Relaxed structures: In3Ga2As4Sb

Hydrostatic pressure was applied to In3Ga2As4Sb. The atoms and the lattice relaxed at each pressure.

In3Ga2As4Sb (R3m), relaxed in optPBE-vdW (VASP):
{"group": "R3m", "cell": {"a": 4.338, "c": 53.359}, "sites": [["As", "3a", 0, 0, 0.0055], ["As", "3a", 0, 0, 0.1944], ["As", "3a", 0, 0, 0.3993], ["As", "3a", 0, 0, 0.8006], ["Ga", "3a", 0, 0, 0.0526], ["Ga", "3a", 0, 0, 0.8475], ["In", "3a", 0, 0, 0.2445], ["In", "3a", 0, 0, 0.4498], ["In", "3a", 0, 0, 0.6548], ["Sb", "3a", 0, 0, 0.601]]}

In3Ga2As4Sb (R3m), relaxed in HISS (our DFT code):
{"group": "R3m", "cell": {"a": 4.229, "c": 52.085}, "sites": [["As", "3a", 0, 0, 0.1993], ["As", "3a", 0, 0, 0.6006], ["As", "3a", 0, 0, 0.805], ["As", "3a", 0, 0, 0.9949], ["Ga", "3a", 0, 0, 0.1524], ["Ga", "3a", 0, 0, 0.9481], ["In", "3a", 0, 0, 0.3457], ["In", "3a", 0, 0, 0.5501], ["In", "3a", 0, 0, 0.7547], ["Sb", "3a", 0, 0, 0.3992]]}

In3Ga2As4Sb (R3m), at 1.5 GPa, relaxed in r2SCAN (our DFT code):
{"group": "R3m", "cell": {"a": 4.223, "c": 52.065}, "sites": [["As", "3a", 0, 0, 0.0057], ["As", "3a", 0, 0, 0.1942], ["As", "3a", 0, 0, 0.3992], ["As", "3a", 0, 0, 0.8007], ["Ga", "3a", 0, 0, 0.0527], ["Ga", "3a", 0, 0, 0.8475], ["In", "3a", 0, 0, 0.2442], ["In", "3a", 0, 0, 0.4497], ["In", "3a", 0, 0, 0.6549], ["Sb", "3a", 0, 0, 0.6011]]}

In3Ga2As4Sb (R3m), at 1.5 GPa, relaxed in PBEsol (our DFT code):
{"group": "R3m", "cell": {"a": 4.208, "c": 51.846}, "sites": [["As", "3a", 0, 0, 0.1993], ["As", "3a", 0, 0, 0.6008], ["As", "3a", 0, 0, 0.8058], ["As", "3a", 0, 0, 0.9944], ["Ga", "3a", 0, 0, 0.1524], ["Ga", "3a", 0, 0, 0.9472], ["In", "3a", 0, 0, 0.3451], ["In", "3a", 0, 0, 0.5503], ["In", "3a", 0, 0, 0.7558], ["Sb", "3a", 0, 0, 0.3988]]}

In3Ga2As4Sb (R3m), at 1.5 GPa, relaxed in optPBE-vdW (VASP):
{"group": "R3m", "cell": {"a": 4.292, "c": 52.867}, "sites": [["As", "3a", 0, 0, 0.0056], ["As", "3a", 0, 0, 0.1943], ["As", "3a", 0, 0, 0.3992], ["As", "3a", 0, 0, 0.8007], ["Ga", "3a", 0, 0, 0.0527], ["Ga", "3a", 0, 0, 0.8476], ["In", "3a", 0, 0, 0.2444], ["In", "3a", 0, 0, 0.4497], ["In", "3a", 0, 0, 0.6548], ["Sb", "3a", 0, 0, 0.6011]]}

In3Ga2As4Sb (R3m), at 1.5 GPa, relaxed in HISS (our DFT code):
{"group": "R3m", "cell": {"a": 4.196, "c": 51.73}, "sites": [["As", "3a", 0, 0, 0.0052], ["As", "3a", 0, 0, 0.1949], ["As", "3a", 0, 0, 0.3994], ["As", "3a", 0, 0, 0.8007], ["Ga", "3a", 0, 0, 0.052], ["Ga", "3a", 0, 0, 0.8476], ["In", "3a", 0, 0, 0.2452], ["In", "3a", 0, 0, 0.4498], ["In", "3a", 0, 0, 0.6543], ["Sb", "3a", 0, 0, 0.6009]]}

In3Ga2As4Sb (R3m), at 3 GPa, relaxed in r2SCAN (our DFT code):
{"group": "R3m", "cell": {"a": 4.19, "c": 51.716}, "sites": [["As", "3a", 0, 0, 0.0057], ["As", "3a", 0, 0, 0.1941], ["As", "3a", 0, 0, 0.3992], ["As", "3a", 0, 0, 0.8007], ["Ga", "3a", 0, 0, 0.0528], ["Ga", "3a", 0, 0, 0.8475], ["In", "3a", 0, 0, 0.2441], ["In", "3a", 0, 0, 0.4497], ["In", "3a", 0, 0, 0.6549], ["Sb", "3a", 0, 0, 0.6012]]}

In3Ga2As4Sb (R3m), at 3 GPa, relaxed in PBEsol (our DFT code):
{"group": "R3m", "cell": {"a": 4.174, "c": 51.482}, "sites": [["As", "3a", 0, 0, 0.1993], ["As", "3a", 0, 0, 0.6009], ["As", "3a", 0, 0, 0.8059], ["As", "3a", 0, 0, 0.9943], ["Ga", "3a", 0, 0, 0.1524], ["Ga", "3a", 0, 0, 0.9471], ["In", "3a", 0, 0, 0.3451], ["In", "3a", 0, 0, 0.5504], ["In", "3a", 0, 0, 0.7559], ["Sb", "3a", 0, 0, 0.3987]]}

In3Ga2As4Sb (R3m), at 3 GPa, relaxed in optPBE-vdW (VASP):
{"group": "R3m", "cell": {"a": 4.253, "c": 52.44}, "sites": [["As", "3a", 0, 0, 0.0057], ["As", "3a", 0, 0, 0.1942], ["As", "3a", 0, 0, 0.3992], ["As", "3a", 0, 0, 0.8007], ["Ga", "3a", 0, 0, 0.0528], ["Ga", "3a", 0, 0, 0.8476], ["In", "3a", 0, 0, 0.2442], ["In", "3a", 0, 0, 0.4497], ["In", "3a", 0, 0, 0.6548], ["Sb", "3a", 0, 0, 0.6012]]}

In3Ga2As4Sb (R3m), at 3 GPa, relaxed in HISS (our DFT code):
{"group": "R3m", "cell": {"a": 4.165, "c": 51.403}, "sites": [["As", "3a", 0, 0, 0.0052], ["As", "3a", 0, 0, 0.1949], ["As", "3a", 0, 0, 0.3994], ["As", "3a", 0, 0, 0.8007], ["Ga", "3a", 0, 0, 0.052], ["Ga", "3a", 0, 0, 0.8476], ["In", "3a", 0, 0, 0.2452], ["In", "3a", 0, 0, 0.4498], ["In", "3a", 0, 0, 0.6542], ["Sb", "3a", 0, 0, 0.601]]}

In3Ga2As4Sb (R3m), at 4.5 GPa, relaxed in r2SCAN (our DFT code):
{"group": "R3m", "cell": {"a": 4.16, "c": 51.406}, "sites": [["As", "3a", 0, 0, 0.1993], ["As", "3a", 0, 0, 0.6008], ["As", "3a", 0, 0, 0.8059], ["As", "3a", 0, 0, 0.9942], ["Ga", "3a", 0, 0, 0.1525], ["Ga", "3a", 0, 0, 0.9472], ["In", "3a", 0, 0, 0.3451], ["In", "3a", 0, 0, 0.5504], ["In", "3a", 0, 0, 0.756], ["Sb", "3a", 0, 0, 0.3987]]}

In3Ga2As4Sb (R3m), at 4.5 GPa, relaxed in PBEsol (our DFT code):
{"group": "R3m", "cell": {"a": 4.144, "c": 51.165}, "sites": [["As", "3a", 0, 0, 0.1993], ["As", "3a", 0, 0, 0.6009], ["As", "3a", 0, 0, 0.8061], ["As", "3a", 0, 0, 0.9942], ["Ga", "3a", 0, 0, 0.1524], ["Ga", "3a", 0, 0, 0.947], ["In", "3a", 0, 0, 0.3451], ["In", "3a", 0, 0, 0.5504], ["In", "3a", 0, 0, 0.756], ["Sb", "3a", 0, 0, 0.3986]]}

In3Ga2As4Sb (R3m), at 4.5 GPa, relaxed in optPBE-vdW (VASP):
{"group": "R3m", "cell": {"a": 4.217, "c": 52.063}, "sites": [["As", "3a", 0, 0, 0.0058], ["As", "3a", 0, 0, 0.1941], ["As", "3a", 0, 0, 0.3991], ["As", "3a", 0, 0, 0.8007], ["Ga", "3a", 0, 0, 0.0529], ["Ga", "3a", 0, 0, 0.8476], ["In", "3a", 0, 0, 0.2441], ["In", "3a", 0, 0, 0.4496], ["In", "3a", 0, 0, 0.6549], ["Sb", "3a", 0, 0, 0.6013]]}

In3Ga2As4Sb (R3m), at 4.5 GPa, relaxed in HISS (our DFT code):
{"group": "R3m", "cell": {"a": 4.137, "c": 51.132}, "sites": [["As", "3a", 0, 0, 0.0053], ["As", "3a", 0, 0, 0.1948], ["As", "3a", 0, 0, 0.3993], ["As", "3a", 0, 0, 0.8008], ["Ga", "3a", 0, 0, 0.0521], ["Ga", "3a", 0, 0, 0.8476], ["In", "3a", 0, 0, 0.245], ["In", "3a", 0, 0, 0.4498], ["In", "3a", 0, 0, 0.6542], ["Sb", "3a", 0, 0, 0.601]]}
